Computed properties of Ga10AlInSb8As4 (P1)

This crystal was built from Ga5AlP4As2 (Cm; itself made from GaP by substitution) by replacing P by Sb, then replacing 50% of the Al by In in an ordered pattern.

Method
r2SCAN: meta-GGA DFT (VASP), gave the structure
HSE06: hybrid DFT (VASP), at the r2SCAN geometry

Computing times, on virtual CPUs of a shared Intel Xeon server
Method | k-points | One run
r2SCAN (VASP) | 3×3×3 | not given
r2SCAN (GPAW) | 3×3×3 | 18 min on 8 CPUs
mBJ (VASP) | 3×3×3 | not given
HSE06 (VASP) | 2×2×2 | not given
One run is the wall time to compute the 24-atom cell from scratch, at fixed geometry with those k-points, plus any analysis of its bands, orbitals and charges, which differs between methods.

Spin-orbit coupling is left out of the properties listed below, though the crystal holds Sb.

Structure
The crystal is triclinic (P1). Its primitive cell in fractional coordinates:
a, b, c = 8.521, 9.496, 9.52 Å; α, β, γ = 107.45°, 63.43°, 102.96°
In 0.7572 0.9983 0.4855
Al 0.2578 0.9969 0.4825
Sb 0.7647 0.1598 0.0512
Sb 0.2649 0.1617 0.0503
Sb 0.6856 0.4972 0.8782
Sb 0.1848 0.5003 0.8809
Sb 0.5989 0.8244 0.7145
Sb 0.1064 0.8319 0.7027
Sb 0.5177 0.1811 0.5355
Sb 0.0371 0.1823 0.5371
Ga 0.9926 0.9856 0.009
Ga 0.4878 0.9869 0.0162
Ga 0.4122 0.3281 0.8372
Ga 0.9136 0.3276 0.8405
Ga 0.8382 0.6562 0.6548
Ga 0.3352 0.6568 0.6545
Ga 0.6719 0.3573 0.3324
Ga 0.174 0.3576 0.3328
Ga 0.0807 0.6725 0.1766
Ga 0.5797 0.6726 0.1744
As 0.9408 0.5083 0.3718
As 0.4426 0.5105 0.3703
As 0.8558 0.8192 0.1981
As 0.3499 0.8269 0.2129

Properties
Property | Method and value
Band gap (eV) | r2SCAN gives 0.23, HSE06 gives 0.64
Formation energy (eV/atom) | r2SCAN gives −0.279
Volume per atom (Å³) | r2SCAN gives 27.23

The r2SCAN gap is so narrow that the bands may be crossed or inverted. PBEsol in the program VASP disagrees on the formation energy, giving −0.154 eV/atom.

Stability
At 0 K, the machine-learned potential PET-OMat-S finds no imaginary vibration in a supercell of 48 atoms.